Relaxed structures: Ga4Se3S

Biaxial strain was applied to Ga4Se3S in the (0001) plane. Positive strain is tensile. The atoms and the rest of the lattice relaxed, so that the only stress is the imposed one.

Ga4Se3S (R3m), -1.6% biaxial strain in the (0001) plane, relaxed in PBE+D3(BJ) (VASP):
{"group": "R3m", "cell": {"a": 3.669, "c": 47.54}, "sites": [["Ga", "3a", 0, 0, 0.0239], ["Ga", "3a", 0, 0, 0.4751], ["Ga", "3a", 0, 0, 0.5264], ["Ga", "3a", 0, 0, 0.9725], ["S", "3a", 0, 0, 0.617], ["Se", "3a", 0, 0, 0.116], ["Se", "3a", 0, 0, 0.2188], ["Se", "3a", 0, 0, 0.7163]]}

Ga4Se3S (R3m), -0.8% biaxial strain in the (0001) plane, relaxed in PBE+D3(BJ) (VASP):
{"group": "R3m", "cell": {"a": 3.699, "c": 47.325}, "sites": [["Ga", "3a", 0, 0, 0.024], ["Ga", "3a", 0, 0, 0.475], ["Ga", "3a", 0, 0, 0.5265], ["Ga", "3a", 0, 0, 0.9723], ["S", "3a", 0, 0, 0.617], ["Se", "3a", 0, 0, 0.116], ["Se", "3a", 0, 0, 0.2188], ["Se", "3a", 0, 0, 0.7163]]}

Ga4Se3S (R3m), +0.8% biaxial strain in the (0001) plane, relaxed in PBE+D3(BJ) (VASP):
{"group": "R3m", "cell": {"a": 3.758, "c": 46.858}, "sites": [["Ga", "3a", 0, 0, 0.028], ["Ga", "3a", 0, 0, 0.4732], ["Ga", "3a", 0, 0, 0.5253], ["Ga", "3a", 0, 0, 0.9757], ["S", "3a", 0, 0, 0.3828], ["Se", "3a", 0, 0, 0.2838], ["Se", "3a", 0, 0, 0.7813], ["Se", "3a", 0, 0, 0.8839]]}

Ga4Se3S (R3m), +1.6% biaxial strain in the (0001) plane, relaxed in PBE+D3(BJ) (VASP):
{"group": "R3m", "cell": {"a": 3.788, "c": 46.617}, "sites": [["Ga", "3a", 0, 0, 0.0281], ["Ga", "3a", 0, 0, 0.473], ["Ga", "3a", 0, 0, 0.5255], ["Ga", "3a", 0, 0, 0.9756], ["S", "3a", 0, 0, 0.3828], ["Se", "3a", 0, 0, 0.2838], ["Se", "3a", 0, 0, 0.7813], ["Se", "3a", 0, 0, 0.8839]]}

Ga4Se3S (R3m), +1.6% biaxial strain in the (0001) plane, other dimensions held, relaxed in PBE+D3(BJ) (VASP):
{"group": "R3m", "cell": {"a": 3.788, "c": 47.103}, "sites": [["Ga", "3a", 0, 0, 0.0279], ["Ga", "3a", 0, 0, 0.4733], ["Ga", "3a", 0, 0, 0.5253], ["Ga", "3a", 0, 0, 0.9758], ["S", "3a", 0, 0, 0.3824], ["Se", "3a", 0, 0, 0.2842], ["Se", "3a", 0, 0, 0.7817], ["Se", "3a", 0, 0, 0.8835]]}
